Relaxed structures: RbAlS2

In RbAlS2, a fraction x of the S atoms was replaced by Se. Every composition used one cell of 8 atoms with 4 of these sites, and the atoms and the lattice relaxed.

RbAlS2 (C2/c), relaxed in HSE06 (VASP):
{"group": "C2/c", "cell": {"a": 7.588, "b": 11.748, "c": 5.754, "beta": 114.23}, "sites": [["Al", "4e", 0, 0.4958, 0.25], ["Rb", "4e", 0, 0.1432, 0.75], ["S", "8f", 0.1812, 0.3985, 0.6049]]}

RbAlS2 (C2/c), relaxed in PBEsol (VASP):
{"group": "C2/c", "cell": {"a": 7.385, "b": 11.496, "c": 5.724, "beta": 114.07}, "sites": [["Al", "4e", 0, 0.4954, 0.25], ["Rb", "4e", 0, 0.1419, 0.75], ["S", "8f", 0.1873, 0.3953, 0.6059]]}

RbAlS2 (C2/c), relaxed in LDA (GPAW):
{"group": "C2/c", "cell": {"a": 7.174, "b": 11.165, "c": 5.666, "beta": 114.43}, "sites": [["Al", "4e", 0, 0.4946, 0.25], ["Rb", "4e", 0, 0.1412, 0.75], ["S", "8f", 0.1924, 0.3924, 0.609]]}

RbAlS2 (C2/c), relaxed in TPSS (VASP):
{"group": "C2/c", "cell": {"a": 7.725, "b": 11.865, "c": 5.804, "beta": 114.72}, "sites": [["Al", "4e", 0, 0.4957, 0.25], ["Rb", "4e", 0, 0.1434, 0.75], ["S", "8f", 0.1797, 0.3993, 0.6069]]}

RbAlS2 (C2/c), relaxed in PBEsol+D3 (SIESTA):
{"group": "C2/c", "cell": {"a": 7.208, "b": 11.372, "c": 5.74, "beta": 114.01}, "sites": [["Al", "4e", 0, 0.4946, 0.25], ["Rb", "4e", 0, 0.1441, 0.75], ["S", "8f", 0.1914, 0.3922, 0.6056]]}

Rb2Al2SeS3 (P1), relaxed in HSE06 (VASP):
8
Lattice="3.8556 -5.9199 0.0189 3.8519 5.9179 -0.0428 -2.413 -0.0276 5.3028" pbc="T T T"
Se 5.036 -1.33 0.535
Al 3.242 0.059 1.3
Rb 3.119 -4.235 1.447
S 1.478 -1.136 2.035
S 3.791 1.176 3.178
Al 2.053 -0.052 3.921
Rb 2.091 4.21 3.968
S 0.367 1.19 4.733

Rb2Al2SeS3 (P1), relaxed in PBEsol (VASP):
8
Lattice="3.7414 -5.7868 0.0047 3.7547 5.7954 -0.0586 -2.368 -0.0311 5.2889" pbc="T T T"
Se 4.934 -1.343 0.518
Al 3.146 0.066 1.283
Rb 3.023 -4.155 1.422
S 1.379 -1.141 2.015
S 3.719 1.187 3.161
Al 1.978 -0.054 3.899
Rb 2.038 4.141 3.934
S 0.295 1.208 4.708

Rb2Al2SeS3 (P1), relaxed in r2SCAN (VASP):
8
Lattice="3.7673 -5.9078 0.0187 3.7645 5.9063 -0.041 -2.3568 -0.0268 5.3021" pbc="T T T"
Se 4.948 -1.336 0.528
Al 3.163 0.059 1.305
Rb 3.07 -4.228 1.425
S 1.412 -1.148 2.053
S 3.728 1.188 3.173
Al 2.001 -0.05 3.926
Rb 2.057 4.204 3.961
S 0.322 1.199 4.748

Rb2Al2Se3S (P1), relaxed in HSE06 (VASP):
8
Lattice="3.9438 -6.0044 0.0053 3.9449 6.0052 -0.0553 -2.4879 -0.0276 5.4202" pbc="T T T"
Se 5.159 -1.243 0.591
Rb 3.351 -4.322 1.281
Al 3.318 0.062 1.376
Se 1.488 -1.306 2.102
S 3.797 1.177 3.27
Al 2.08 -0.05 4.047
Rb 2.148 4.288 3.974
Se 0.264 1.288 4.839

Rb2Al2Se3S (P1), relaxed in PBEsol (VASP):
8
Lattice="3.8094 -5.8791 -0.0165 3.8223 5.8873 -0.0538 -2.4215 -0.0193 5.4068" pbc="T T T"
Se 5.039 -1.27 0.568
Rb 3.209 -4.243 1.277
Al 3.212 0.068 1.357
Se 1.379 -1.308 2.087
S 3.729 1.191 3.246
Al 2.006 -0.044 4.024
Rb 2.063 4.238 3.968
Se 0.203 1.324 4.818

RbAlSe2 (C2/c), relaxed in PBEsol (VASP):
{"group": "C2/c", "cell": {"a": 7.665, "b": 11.858, "c": 5.987, "beta": 114.53}, "sites": [["Al", "4e", 0, 0.4958, 0.25], ["Rb", "4e", 0, 0.1381, 0.75], ["Se", "8f", 0.1928, 0.39, 0.6095]]}

RbAlSe2 (C2/c), relaxed in r2SCAN (VASP):
{"group": "C2/c", "cell": {"a": 7.741, "b": 12.096, "c": 6.002, "beta": 114.38}, "sites": [["Al", "4e", 0, 0.496, 0.25], ["Rb", "4e", 0, 0.1397, 0.75], ["Se", "8f", 0.1893, 0.3928, 0.6074]]}

RbAlSe2 (C2/c), relaxed in TPSS (VASP):
{"group": "C2/c", "cell": {"a": 8.0, "b": 12.248, "c": 6.075, "beta": 114.73}, "sites": [["Al", "4e", 0, 0.4961, 0.25], ["Rb", "4e", 0, 0.1396, 0.75], ["Se", "8f", 0.1854, 0.3946, 0.6089]]}

RbAlSe2 (C2/c), relaxed in PBEsol+D3 (SIESTA):
{"group": "C2/c", "cell": {"a": 7.491, "b": 11.813, "c": 6.013, "beta": 114.98}, "sites": [["Al", "4e", 0, 0.4953, 0.25], ["Rb", "4e", 0, 0.1404, 0.75], ["Se", "8f", 0.196, 0.3873, 0.6103]]}
